Relaxed structures: AlIn2GaO6

Biaxial strain was applied to AlIn2GaO6 in the (0001) plane. Positive strain is tensile. The atoms and the rest of the lattice relaxed, so that the only stress is the imposed one.

AlIn2GaO6 (R3), relaxed in PBE+D3(BJ) (VASP):
{"group": "R3", "cell": {"a": 5.264, "c": 13.827}, "sites": [["Al", "3a", 0, 0, 0.1493], ["Ga", "3a", 0, 0, 0.3586], ["In", "3a", 0, 0, 0.6429], ["In", "3a", 0, 0, 0.8589], ["O", "9b", 0.0057, 0.729, 0.2467], ["O", "9b", 0.0138, 0.3378, 0.7501]]}

AlIn2GaO6 (R3), relaxed in PBEsol (SIESTA):
{"group": "R3", "cell": {"a": 5.277, "c": 13.745}, "sites": [["Al", "3a", 0, 0, 0.8517], ["Ga", "3a", 0, 0, 0.6403], ["In", "3a", 0, 0, 0.1397], ["In", "3a", 0, 0, 0.3584], ["O", "9b", 0.0025, 0.3464, 0.5835], ["O", "9b", 0.0641, 0.6722, 0.4198]]}

AlIn2GaO6 (R3), -1.5% biaxial strain in the (0001) plane, relaxed in PBE (ABINIT):
{"group": "R3", "cell": {"a": 5.208, "c": 14.104}, "sites": [["Al", "3a", 0, 0, 0.85], ["Ga", "3a", 0, 0, 0.6424], ["In", "3a", 0, 0, 0.1429], ["In", "3a", 0, 0, 0.3556], ["O", "9b", 0.005, 0.3468, 0.5831], ["O", "9b", 0.0617, 0.6725, 0.4199]]}

AlIn2GaO6 (R3), -1.5% biaxial strain in the (0001) plane, relaxed in PBE+D3(BJ) (VASP):
{"group": "R3", "cell": {"a": 5.185, "c": 14.009}, "sites": [["Al", "3a", 0, 0, 0.8501], ["Ga", "3a", 0, 0, 0.6423], ["In", "3a", 0, 0, 0.1427], ["In", "3a", 0, 0, 0.3556], ["O", "9b", 0.0054, 0.3473, 0.5831], ["O", "9b", 0.062, 0.6729, 0.42]]}

AlIn2GaO6 (R3), -1.5% biaxial strain in the (0001) plane, relaxed in PBEsol (SIESTA):
{"group": "R3", "cell": {"a": 5.198, "c": 13.934}, "sites": [["Al", "3a", 0, 0, 0.149], ["Ga", "3a", 0, 0, 0.3588], ["In", "3a", 0, 0, 0.6433], ["In", "3a", 0, 0, 0.8586], ["O", "9b", 0.0063, 0.7306, 0.2468], ["O", "9b", 0.0135, 0.3369, 0.75]]}

AlIn2GaO6 (R3), -3% biaxial strain in the (0001) plane, relaxed in PBE (ABINIT):
{"group": "R3", "cell": {"a": 5.129, "c": 14.289}, "sites": [["Al", "3a", 0, 0, 0.1507], ["Ga", "3a", 0, 0, 0.3566], ["In", "3a", 0, 0, 0.646], ["In", "3a", 0, 0, 0.8555], ["O", "9b", 0.0065, 0.7278, 0.2467], ["O", "9b", 0.0136, 0.3393, 0.7504]]}

AlIn2GaO6 (R3), -3% biaxial strain in the (0001) plane, relaxed in PBE+D3(BJ) (VASP):
{"group": "R3", "cell": {"a": 5.106, "c": 14.2}, "sites": [["Al", "3a", 0, 0, 0.8494], ["Ga", "3a", 0, 0, 0.6434], ["In", "3a", 0, 0, 0.1443], ["In", "3a", 0, 0, 0.3539], ["O", "9b", 0.0064, 0.3475, 0.583], ["O", "9b", 0.0614, 0.6736, 0.42]]}

AlIn2GaO6 (R3), -3% biaxial strain in the (0001) plane, relaxed in PBEsol (SIESTA):
{"group": "R3", "cell": {"a": 5.119, "c": 14.129}, "sites": [["Al", "3a", 0, 0, 0.8502], ["Ga", "3a", 0, 0, 0.6423], ["In", "3a", 0, 0, 0.143], ["In", "3a", 0, 0, 0.355], ["O", "9b", 0.0046, 0.3472, 0.5832], ["O", "9b", 0.0634, 0.6737, 0.4199]]}

AlIn2GaO6 (R3), -4.5% biaxial strain in the (0001) plane, relaxed in PBE (ABINIT):
{"group": "R3", "cell": {"a": 5.049, "c": 14.481}, "sites": [["Al", "3a", 0, 0, 0.1514], ["Ga", "3a", 0, 0, 0.3555], ["In", "3a", 0, 0, 0.6476], ["In", "3a", 0, 0, 0.8539], ["O", "9b", 0.0073, 0.727, 0.2467], ["O", "9b", 0.0137, 0.3404, 0.7505]]}

AlIn2GaO6 (R3), -4.5% biaxial strain in the (0001) plane, relaxed in PBE+D3(BJ) (VASP):
{"group": "R3", "cell": {"a": 5.027, "c": 14.399}, "sites": [["Al", "3a", 0, 0, 0.8486], ["Ga", "3a", 0, 0, 0.6446], ["In", "3a", 0, 0, 0.146], ["In", "3a", 0, 0, 0.3521], ["O", "9b", 0.0067, 0.3257, 0.9162], ["O", "9b", 0.0607, 0.6745, 0.4201]]}

AlIn2GaO6 (R3), -4.5% biaxial strain in the (0001) plane, relaxed in r2SCAN (VASP):
{"group": "R3", "cell": {"a": 4.995, "c": 14.339}, "sites": [["Al", "3a", 0, 0, 0.1515], ["Ga", "3a", 0, 0, 0.3545], ["In", "3a", 0, 0, 0.6481], ["In", "3a", 0, 0, 0.8536], ["O", "9b", 0.0072, 0.7268, 0.2468], ["O", "9b", 0.0133, 0.3408, 0.7506]]}

AlIn2GaO6 (R3), -4.5% biaxial strain in the (0001) plane, relaxed in PBEsol (SIESTA):
{"group": "R3", "cell": {"a": 5.04, "c": 14.334}, "sites": [["Al", "3a", 0, 0, 0.1506], ["Ga", "3a", 0, 0, 0.3565], ["In", "3a", 0, 0, 0.6469], ["In", "3a", 0, 0, 0.8553], ["O", "9b", 0.008, 0.7295, 0.2466], ["O", "9b", 0.0141, 0.3392, 0.7502]]}

AlIn2GaO6 (R3), -4.5% biaxial strain in the (0001) plane, other dimensions held, relaxed in PBE (ABINIT):
{"group": "R3", "cell": {"a": 5.049, "c": 13.929}, "sites": [["Al", "3a", 0, 0, 0.1501], ["Ga", "3a", 0, 0, 0.3569], ["In", "3a", 0, 0, 0.646], ["In", "3a", 0, 0, 0.8565], ["O", "9b", 0.0076, 0.729, 0.2466], ["O", "9b", 0.0145, 0.3405, 0.7502]]}

AlIn2GaO6 (R3), -4.5% biaxial strain in the (0001) plane, other dimensions held, relaxed in PBE+D3(BJ) (VASP):
{"group": "R3", "cell": {"a": 5.027, "c": 13.827}, "sites": [["Al", "3a", 0, 0, 0.8499], ["Ga", "3a", 0, 0, 0.6429], ["In", "3a", 0, 0, 0.1432], ["In", "3a", 0, 0, 0.3539], ["O", "9b", 0.0074, 0.3258, 0.9165], ["O", "9b", 0.0627, 0.6748, 0.4202]]}

AlIn2GaO6 (R3), -4.5% biaxial strain in the (0001) plane, other dimensions held, relaxed in PBEsol (SIESTA):
{"group": "R3", "cell": {"a": 5.04, "c": 13.745}, "sites": [["Al", "3a", 0, 0, 0.1491], ["Ga", "3a", 0, 0, 0.3584], ["In", "3a", 0, 0, 0.645], ["In", "3a", 0, 0, 0.8584], ["O", "9b", 0.0084, 0.7316, 0.2465], ["O", "9b", 0.015, 0.3392, 0.7499]]}
